LiLaTi2O6 (R3)

This crystal was modelled from LiScTi2O6 (R3; itself made from NaBiTi2O6 by substitution) by replacing Sc by La.

VASP relaxed the cell in HSE06, with PBE PAW potentials (Li_sv, O, Ti_sv, La), a 520 eV cutoff, Gaussian smearing of 0.02 eV, 25% exact exchange screened at 0.2 1/Å, and energies, forces and stresses corrected to twice the k-points along each axis by r2SCAN's change. A copy was also relaxed with r2SCAN (VASP).

Computing times, on virtual CPUs of a shared Intel Xeon server
Method | k-points | One run
HSE06 (VASP) | 3×3×3 | 4.9 min on 12 CPUs
r2SCAN (VASP) | 6×6×6 | 6.4 min on 1 CPU
r2SCAN+rVV10 (VASP) | 6×6×6 | 5.9 min on 1 CPU
DD-RSH-CAM (VASP) | 3×3×3 | 3.9 min on 12 CPUs
RPA@r2SCAN (VASP) | n/a | 62 min on 16 CPUs
HSE06+BSE (VASP) | 6×6×6 | 36 min on 16 CPUs
One run is the wall time to compute the 10-atom cell from scratch, at fixed geometry with those k-points, plus any analysis of its bands, orbitals and charges, which differs between methods. One run of DD-RSH-CAM (VASP) leaves out the run for its permittivity. Semilocal runs correct the energies, forces and stresses of HSE06 (VASP) for a coarse k-mesh, and a single run's time leaves them out. The time of a method with +BSE in its name includes its semilocal bands and screening, but not the run whose gap it borrows. The RPA's time for a cell covers about twenty starts of its program, on the primitive cell and several k-meshes, which count as one run.

A machine-learned potential finds that this structure, once disturbed, distorts and gains at least 7 meV per atom. The HSE06 k-mesh is coarse, which can put its gap about 0.05 eV off.

data_LiLaTi2O6
_symmetry_space_group_name_H-M 'R3'
_symmetry_Int_Tables_number 146
_cell_length_a 5.389
_cell_length_b 5.389
_cell_length_c 13.481
_cell_angle_alpha 90
_cell_angle_beta 90
_cell_angle_gamma 120
loop_
_atom_site_label
_atom_site_fract_x
_atom_site_fract_y
_atom_site_fract_z
Li1 0 0 0.3019
O1 0.2277 0.3406 0.0784
O2 0.4272 0.0014 0.2482
La1 0 0 0.7631
Ti1 0 0 0.0078
Ti2 0 0 0.5132

Method | Band gap (eV) | Formation energy (eV/atom) | Volume per atom (Å³) | Harmonic-mean electron mass (m_e)
HSE06 | 4.27 | −3.221 | 11.30 | 1.199
r2SCAN | 3.06 | −3.361 | 11.39 | 1.245

In HSE06 the gap is indirect; the conduction edge is mainly Ti d. mBEEF in the program VASP has no result, as its relaxation didn't settle in 14 steps.

A sample of this composition has been made, with a cell that fits P4/mmm (Zhang et al., 2020).

At 0 K, the machine-learned potential SevenNet-l3i5 finds it unstable against strain. The RPA's numerical error is about 5 meV per atom in a crystal with a clear gap and 15 in one without, or at times three times that, so it doesn't resolve smaller differences. In RPA@r2SCAN (VASP), at the HSE06 geometry, this crystal's formation energy from the elements is −3.222 eV/atom.